Relaxed structures: In7P2Sb5

One point defect at a time was put into In7P2Sb5: P vacancy (site 1 of 2); In vacancy (site 7 of 7). The perfect cell has 42 atoms. Its lattice was held, and the atoms relaxed.

A neutral P vacancy (site 1 of 2) in In7P2Sb5 (Cm), 42-atom cell, relaxed in r2SCAN:
41
Lattice="6.7615 -3.9037 0 -6.7615 -3.9037 0 0 2.6025 -25.7831" pbc="T T T"
P -4.549 -0.176 -25.22
P 4.557 -0.176 -25.22
P 0.004 -0.161 -25.122
In -2.203 -4.023 -22.663
In 2.211 -4.023 -22.663
In 0.004 -0.049 -22.574
Sb -4.459 -2.704 -21.566
Sb 0.004 -2.68 -21.559
Sb 4.468 -2.704 -21.566
In -4.49 -2.655 -18.736
In 0.004 -2.652 -18.733
In 4.499 -2.655 -18.736
Sb 0.004 -5.259 -17.694
Sb -2.245 -1.349 -17.665
Sb 2.254 -1.349 -17.665
In 0.004 -5.215 -14.853
In -2.244 -1.308 -14.824
In 2.253 -1.308 -14.824
Sb -2.246 -3.915 -13.788
Sb 2.255 -3.915 -13.788
Sb 0.004 0.006 -13.773
In -2.26 -3.879 -10.941
In 2.269 -3.879 -10.941
In 0.004 0.062 -10.922
Sb -4.488 -2.565 -9.867
Sb 0.004 -2.557 -9.941
Sb 4.496 -2.565 -9.867
In 0.004 -2.451 -7.109
In -4.415 -2.549 -7
In 4.424 -2.549 -7
Sb 0.004 -5.125 -6.187
Sb -2.199 -1.211 -5.896
Sb 2.207 -1.211 -5.896
In 0.004 -4.471 -3.475
In -2.135 -1.172 -2.955
In 2.143 -1.172 -2.955
P -2.287 -3.828 -2.564
P 2.296 -3.828 -2.564
In 0.004 -0.331 -0.563
In -2.235 -4.052 -0.012
In 2.243 -4.052 -0.012

A neutral P vacancy (site 1 of 2) in In7P2Sb5 (Cm), 42-atom cell, relaxed in PBEsol:
41
Lattice="6.7202 -3.8799 0 -6.7202 -3.8799 0 0 2.5866 -25.6573" pbc="T T T"
P -4.525 -0.181 -25.129
P 4.533 -0.181 -25.129
P 0.004 -0.165 -25.028
In -2.186 -4.002 -22.584
In 2.195 -4.002 -22.584
In 0.004 -0.049 -22.494
Sb -4.427 -2.688 -21.474
Sb 0.004 -2.66 -21.466
Sb 4.436 -2.688 -21.474
In -4.461 -2.642 -18.662
In 0.004 -2.638 -18.657
In 4.469 -2.642 -18.662
Sb 0.004 -5.228 -17.616
Sb -2.231 -1.341 -17.581
Sb 2.239 -1.341 -17.581
In 0.004 -5.187 -14.793
In -2.229 -1.303 -14.757
In 2.238 -1.303 -14.757
Sb -2.231 -3.894 -13.717
Sb 2.24 -3.894 -13.717
Sb 0.004 0.006 -13.7
In -2.247 -3.862 -10.887
In 2.255 -3.862 -10.887
In 0.004 0.063 -10.866
Sb 0.004 -2.542 -9.882
Sb -4.458 -2.553 -9.801
Sb 4.467 -2.553 -9.801
In 0.004 -2.431 -7.064
In -4.384 -2.54 -6.947
In 4.392 -2.54 -6.947
Sb 0.004 -5.091 -6.149
Sb -2.183 -1.207 -5.833
Sb 2.191 -1.207 -5.833
In 0.004 -4.432 -3.44
In -2.083 -1.149 -2.9
In 2.091 -1.149 -2.9
P -2.294 -3.789 -2.564
P 2.302 -3.789 -2.564
In 0.004 -0.306 -0.499
In -2.223 -4.032 -0.019
In 2.231 -4.032 -0.019

A neutral In vacancy (site 7 of 7) in In7P2Sb5 (Cm), 42-atom cell, spin-polarized, relaxed in r2SCAN:
41
Lattice="6.7615 -3.9037 0 -6.7615 -3.9037 0 0 2.6025 -25.7831" pbc="T T T"
In 0 -5.169 -25.679
In -2.28 -1.31 -25.676
In 2.28 -1.31 -25.676
P 0 0.007 -25.105
P -2.254 -3.899 -24.963
P 2.254 -3.899 -24.963
In -2.251 -3.907 -22.359
In 2.251 -3.907 -22.359
Sb 0 -2.157 -21.625
Sb -1.861 1.069 -21.635
Sb 1.861 1.069 -21.635
In -4.535 -2.627 -18.828
In 0 -2.579 -18.819
In 4.535 -2.627 -18.828
Sb 0 -5.19 -17.726
Sb -2.277 -1.321 -17.725
Sb 2.277 -1.321 -17.725
In 0 -5.195 -14.905
In -2.271 -1.314 -14.903
In 2.271 -1.314 -14.903
Sb 0 -0.007 -13.865
Sb -2.251 -3.908 -13.819
Sb 2.251 -3.908 -13.819
In -2.252 -3.905 -10.987
In 2.253 -3.905 -10.987
In 0 0 -11.023
Sb -4.513 -2.607 -9.946
Sb 0 -2.594 -9.944
Sb 4.513 -2.607 -9.946
In -4.511 -2.6 -7.1
In 0 -2.594 -7.097
In 4.511 -2.6 -7.1
Sb 0 -5.198 -6.063
Sb -2.257 -1.297 -6.063
Sb 2.257 -1.297 -6.063
In 0 -5.197 -3.191
In -2.254 -1.295 -3.19
In 2.254 -1.295 -3.19
P -2.25 -3.895 -2.49
P 2.25 -3.895 -2.49
P 0 0.004 -2.493

A neutral In vacancy (site 7 of 7) in In7P2Sb5 (Cm), 42-atom cell, spin-polarized, relaxed in PBEsol:
41
Lattice="6.7202 -3.8799 0 -6.7202 -3.8799 0 0 2.5866 -25.6573" pbc="T T T"
In -2.191 -1.267 -25.489
In 2.191 -1.267 -25.489
In 0 2.528 -25.487
P -2.24 -3.881 -24.863
P 2.24 -3.881 -24.863
P 0 -0.004 -24.644
In -2.239 -3.877 -22.272
In 2.239 -3.877 -22.272
Sb 0 -2.013 -21.61
Sb -1.754 1.014 -21.603
Sb 1.754 1.014 -21.603
In -4.514 -2.605 -18.805
In 4.514 -2.605 -18.806
In 0 -2.546 -18.811
Sb 0 -5.14 -17.687
Sb -2.266 -1.308 -17.687
Sb 2.266 -1.308 -17.687
In 0 -5.151 -14.871
In -2.259 -1.304 -14.871
In 2.259 -1.304 -14.871
Sb -2.24 -3.879 -13.772
Sb 2.24 -3.879 -13.772
Sb 0 -0.001 -13.831
In 0 -0.003 -10.994
In -2.239 -3.88 -10.945
In 2.239 -3.88 -10.945
Sb -4.489 -2.592 -9.898
Sb 0 -2.577 -9.892
Sb 4.489 -2.592 -9.898
In -4.484 -2.589 -7.058
In 4.484 -2.589 -7.058
In 0 -2.584 -7.049
Sb 0 -5.174 -6.002
Sb -2.245 -1.293 -6.003
Sb 2.245 -1.293 -6.003
In 0 -5.176 -3.122
In -2.242 -1.295 -3.123
In 2.242 -1.295 -3.123
P -2.232 -3.876 -2.437
P 2.232 -3.876 -2.437
P 0 -0.012 -2.437
